Relaxed structures: Ba3ZrTi2O9

In Ba3ZrTi2O9, every Ti atom was replaced by Nb, Sn or Hf. Each began in the structure of Ba3ZrTi2O9, and the atoms and the lattice relaxed within its symmetry.

Ba3ZrSn2O9 (P4/mmm), relaxed in PBEsol (VASP):
{"group": "P4/mmm", "cell": {"a": 4.163, "c": 12.411}, "sites": [["Ba", "1c", 0.5, 0.5, 0], ["Ba", "2h", 0.5, 0.5, 0.331], ["O", "1a", 0, 0, 0], ["O", "2e", 0, 0.5, 0.5], ["O", "2g", 0, 0, 0.3315], ["O", "4i", 0, 0.5, 0.1665], ["Sn", "2g", 0, 0, 0.1659], ["Zr", "1b", 0, 0, 0.5]]}

Ba3ZrNb2O9 (P4/mmm), held on the lattice of Ba3ZrTi2O9, relaxed in PBEsol (VASP):
{"group": "P4/mmm", "cell": {"a": 4.064, "c": 12.169}, "sites": [["Ba", "1c", 0.5, 0.5, 0], ["Ba", "2h", 0.5, 0.5, 0.3308], ["Nb", "2g", 0, 0, 0.1638], ["O", "1a", 0, 0, 0], ["O", "2e", 0, 0.5, 0.5], ["O", "2g", 0, 0, 0.3289], ["O", "4i", 0, 0.5, 0.1644], ["Zr", "1b", 0, 0, 0.5]]}
